Ga3Ge (Fm-3m)

The starting structure is a calculated one from the Alexandria database (agm001415732).

r2SCAN: meta-GGA DFT (our DFT code), gave the structure
HSE06: hybrid DFT (our DFT code), relaxed for itself
PBEsol: plane-wave DFT (our DFT code), relaxed for itself
PET-OMat-S: machine-learned potential, relaxed for itself

Computing times, on virtual CPUs of a shared AMD EPYC server
Method | k-points | One run
r2SCAN (our DFT code) | 9×9×9 | 18 s on 1 CPU
r2SCAN (GPAW) | 9×9×9 | not given
PBEsol (our DFT code) | 9×9×9 | 14 s on 1 CPU
r2SCAN+rVV10 (our DFT code) | 9×9×9 | 12 s on 1 CPU
SCAN+rVV10 (VASP) | 9×9×9 | not given
HSE06 (our DFT code) | 7×7×7 | 37 s on 2 CPUs
HSE03 (our DFT code) | 7×7×7 | 34 s on 2 CPUs
PET-OMat-S | n/a | 1.3 s on 1 CPU
One run is the wall time to compute the 4-atom cell from scratch, at fixed geometry with those k-points, plus any analysis of its bands, orbitals and charges, which differs between methods.

The Fermi velocity is from interpolated bands, which at times puts it 10 to 20% too low. HSE06 tends to make a metal's bands too wide and its moments too large, so a GGA is often nearer to measurement. The density of states is a broadened average over interpolated bands, and can be 20% or more from the value at the Fermi level itself. A review of the runs doubts the density of states and mean Fermi velocity, as the k-mesh, or the interpolation on it, may be too coarse.

Formation energy (eV/atom): r2SCAN gives 0.258, HSE06 gives 0.207, PBEsol gives 0.082, PET-OMat-S gives 0.106
Volume per atom (Å³): r2SCAN gives 18.51, HSE06 gives 18.65, PBEsol gives 18.21, PET-OMat-S gives 19.33
Bulk modulus (GPa): HSE06 gives 60
Density of states at E_F (states/eV per atom): r2SCAN gives 0.34, HSE06 gives 0.49, PBEsol gives 0.35
Highest phonon at Γ (cm⁻¹): PBEsol gives 116, PET-OMat-S gives 111
Mean Fermi velocity (10⁵ m/s): r2SCAN gives 13.8, HSE06 gives 9.4, PBEsol gives 13.2

It has no band gap in r2SCAN. It has none in HSE06 or HSE03 either. With 12×12×12 k-points in place of 9×9×9, r2SCAN gives a density of states at E_F of 0.42 states/eV per atom.

At 0 K, PBEsol finds almost no stiffness against one strain. In r2SCAN it is unstable against its elements.

The crystal is cubic (Fm-3m). Its primitive cell in extended XYZ format, in Å:
4
Lattice="0 3.3327 3.3327 3.3327 0 3.3327 3.3327 3.3327 0" pbc="T T T"
Ga 0 0 0
Ga 1.666 1.666 1.666
Ga 4.999 4.999 4.999
Ge 3.333 3.333 3.333